Crystal record: Ta5Mo3 (Cmmm)

This crystal was derived from V5Mo3 (Cmmm) by replacing V by Ta.

Structure relaxed by r2SCAN in our DFT code. Relaxed separately: the hybrid HSE06 (our DFT code) and PBEsol (our DFT code).

Computing times, on virtual CPUs of a shared AMD EPYC server
Method | k-points | One run
r2SCAN (our DFT code) | 7×7×13 | 94 s on 1 CPU
PBEsol (our DFT code) | 7×7×13 | 63 s on 1 CPU
MS0 (VASP) | 7×7×13 | not given
r2SCAN+SOC (our DFT code) | 7×7×13 | 93 s on 4 CPUs
HSE06 (our DFT code) | 6×6×11 | 68 s on 8 CPUs
One run is the wall time to compute the 8-atom cell from scratch, at fixed geometry with those k-points, plus any analysis of its bands, orbitals and charges, which differs between methods.

The resistivity is only the part that phonons cause in a perfect, ordered crystal, by the Boltzmann equation with harmonic phonons and no thermal expansion. In tests, half of 74 compounds measured 1.1 to 2 times r2SCAN's value, or 1.2 to 2.1 times PBEsol's, in part from their defects. A quarter measured more, carbides often several times as much, and a few about a third less than was computed. Spin-orbit coupling is left out, and can matter with Ta: in tests with Ta, W, Re, Ir and Pt, leaving it out put the resistivity 4 to 36% low. The mean over directions is the inverse of the mean conductivity, and is near a polycrystal's value. HSE06 tends to make a metal's bands too wide and its moments too large, so a GGA is often nearer to measurement.

The crystal is orthorhombic (Cmmm). Its primitive cell in POSCAR format:
Ta5Mo3
1.0
4.5048 -4.6713 0
4.5048 4.6713 0
0 0 3.2342
Ta Mo
5 3
Direct
0 0 0
0 0.5 0
0.5 0 0
0.2598 0.2598 0.5
0.7402 0.7402 0.5
0.5 0.5 0
0.7517 0.2483 0.5
0.2483 0.7517 0.5

At 0 K, r2SCAN finds no imaginary vibration in a supercell of 128 atoms.

Formation energy (eV/atom): r2SCAN gives −0.098, HSE06 gives −0.107, PBEsol gives −0.095
Volume per atom (Å³): r2SCAN gives 17.01, HSE06 gives 16.96, PBEsol gives 16.66
Resistivity from phonons at 300 K (mean over directions), in μΩ cm: r2SCAN gives 10.2, PBEsol gives 9.3
Bulk modulus (GPa): PBEsol gives 232

It has no band gap in r2SCAN, and the states at the Fermi level are mainly Ta d and Mo d. It has none in HSE06 either.